Relaxed structures: TaNb3P4

A uniaxial stress strained TaNb3P4 along [100]. Positive strain is tensile. Indices refer to the conventional cell of the ordered crystal (C2). On the tetragonal axes of the simpler crystal in which Nb and Ta aren't told apart, [100] is of the type <110>. The atoms and the rest of the lattice relaxed, so that the only stress is the imposed one.

TaNb3P4 (C2), relaxed in LDA (SIESTA):
{"group": "C2", "cell": {"a": 4.674, "b": 11.212, "c": 4.674, "beta": 90.07}, "sites": [["Nb", "2b", 0, 0.4996, 0.5], ["Nb", "4c", 0.2491, 0.2503, 0.7501], ["P", "2a", 0, 0.5822, 0], ["P", "2b", 0, 0.0822, 0.5], ["P", "4c", 0.2488, 0.8327, 0.7503], ["Ta", "2a", 0, 0.0007, 0]]}

TaNb3P4 (C2), -2% uniaxial strain along [100], relaxed in PBEsol (VASP):
{"group": "C2", "cell": {"a": 4.598, "b": 11.401, "c": 4.688, "beta": 90.1}, "sites": [["Nb", "2b", 0, 0.4993, 0.5], ["Nb", "4c", 0.2493, 0.2497, 0.7502], ["P", "2a", 0, 0.583, 0], ["P", "2b", 0, 0.083, 0.5], ["P", "4c", 0.2493, 0.833, 0.7499], ["Ta", "2a", 0, 0.9999, 0]]}

TaNb3P4 (C2), -2% uniaxial strain along [100], relaxed in LDA (SIESTA):
{"group": "C2", "cell": {"a": 4.58, "b": 11.345, "c": 4.669, "beta": 90.08}, "sites": [["Nb", "2b", 0, 0.4992, 0.5], ["Nb", "4c", 0.2491, 0.2497, 0.7501], ["P", "2a", 0, 0.5828, 0], ["P", "2b", 0, 0.0827, 0.5], ["P", "4c", 0.2489, 0.8332, 0.7503], ["Ta", "2a", 0, 0, 0]]}

TaNb3P4 (C2), -1% uniaxial strain along [100], relaxed in PBEsol (VASP):
{"group": "C2", "cell": {"a": 4.645, "b": 11.345, "c": 4.689, "beta": 90.1}, "sites": [["Nb", "2b", 0, 0.4995, 0.5], ["Nb", "4c", 0.2492, 0.2499, 0.7502], ["P", "2a", 0, 0.5827, 0], ["P", "2b", 0, 0.0827, 0.5], ["P", "4c", 0.2493, 0.8327, 0.7498], ["Ta", "2a", 0, 0.0002, 0]]}

TaNb3P4 (C2), -1% uniaxial strain along [100], relaxed in LDA (SIESTA):
{"group": "C2", "cell": {"a": 4.627, "b": 11.282, "c": 4.671, "beta": 90.07}, "sites": [["Nb", "2b", 0, 0.4994, 0.5], ["Nb", "4c", 0.2491, 0.25, 0.75], ["P", "2a", 0, 0.5825, 0], ["P", "2b", 0, 0.0824, 0.5], ["P", "4c", 0.2488, 0.8329, 0.7503], ["Ta", "2a", 0, 0.0003, 0]]}

TaNb3P4 (C2), +1% uniaxial strain along [100], relaxed in PBEsol (VASP):
{"group": "C2", "cell": {"a": 4.739, "b": 11.219, "c": 4.693, "beta": 90.1}, "sites": [["Nb", "2b", 0, 0.4999, 0.5], ["Nb", "4c", 0.2492, 0.2504, 0.7502], ["P", "2a", 0, 0.5822, 0], ["P", "2b", 0, 0.0822, 0.5], ["P", "4c", 0.2493, 0.8323, 0.7499], ["Ta", "2a", 0, 0.0008, 0]]}

TaNb3P4 (C2), +1% uniaxial strain along [100], relaxed in LDA (SIESTA):
{"group": "C2", "cell": {"a": 4.721, "b": 11.161, "c": 4.674, "beta": 90.07}, "sites": [["Nb", "2b", 0, 0.4999, 0.5], ["Nb", "4c", 0.2491, 0.2504, 0.7501], ["P", "2a", 0, 0.582, 0], ["P", "2b", 0, 0.0819, 0.5], ["P", "4c", 0.2488, 0.8325, 0.7504], ["Ta", "2a", 0, 0.0008, 0]]}

TaNb3P4 (C2), +2% uniaxial strain along [100], relaxed in PBEsol (VASP):
{"group": "C2", "cell": {"a": 4.786, "b": 11.173, "c": 4.693, "beta": 90.1}, "sites": [["Nb", "2b", 0, 0.5001, 0.5], ["Nb", "4c", 0.2492, 0.2505, 0.7502], ["P", "2a", 0, 0.582, 0], ["P", "2b", 0, 0.082, 0.5], ["P", "4c", 0.2492, 0.8322, 0.7499], ["Ta", "2a", 0, 0.0009, 0]]}

TaNb3P4 (C2), +2% uniaxial strain along [100], relaxed in LDA (SIESTA):
{"group": "C2", "cell": {"a": 4.767, "b": 11.111, "c": 4.674, "beta": 90.06}, "sites": [["Nb", "2b", 0, 0.5001, 0.5], ["Nb", "4c", 0.2491, 0.2506, 0.7501], ["P", "2a", 0, 0.5818, 0], ["P", "2b", 0, 0.0817, 0.5], ["P", "4c", 0.2487, 0.8323, 0.7504], ["Ta", "2a", 0, 0.001, 0]]}

TaNb3P4 (C2), +2% uniaxial strain along [100], other dimensions held, relaxed in PBEsol (VASP):
{"group": "C2", "cell": {"a": 4.786, "b": 11.276, "c": 4.692, "beta": 90.09}, "sites": [["Nb", "2b", 0, 0.4998, 0.5], ["Nb", "4c", 0.2492, 0.2503, 0.7502], ["P", "2a", 0, 0.5823, 0], ["P", "2b", 0, 0.0823, 0.5], ["P", "4c", 0.2492, 0.8324, 0.7499], ["Ta", "2a", 0, 0.0007, 0]]}

TaNb3P4 (C2), +2% uniaxial strain along [100], other dimensions held, relaxed in LDA (SIESTA):
{"group": "C2", "cell": {"a": 4.767, "b": 11.216, "c": 4.674, "beta": 90.1}, "sites": [["Nb", "2b", 0, 0.4998, 0.5], ["Nb", "4c", 0.2491, 0.2504, 0.75], ["P", "2a", 0, 0.582, 0], ["P", "2b", 0, 0.0819, 0.5], ["P", "4c", 0.2487, 0.8326, 0.7504], ["Ta", "2a", 0, 0.0007, 0]]}
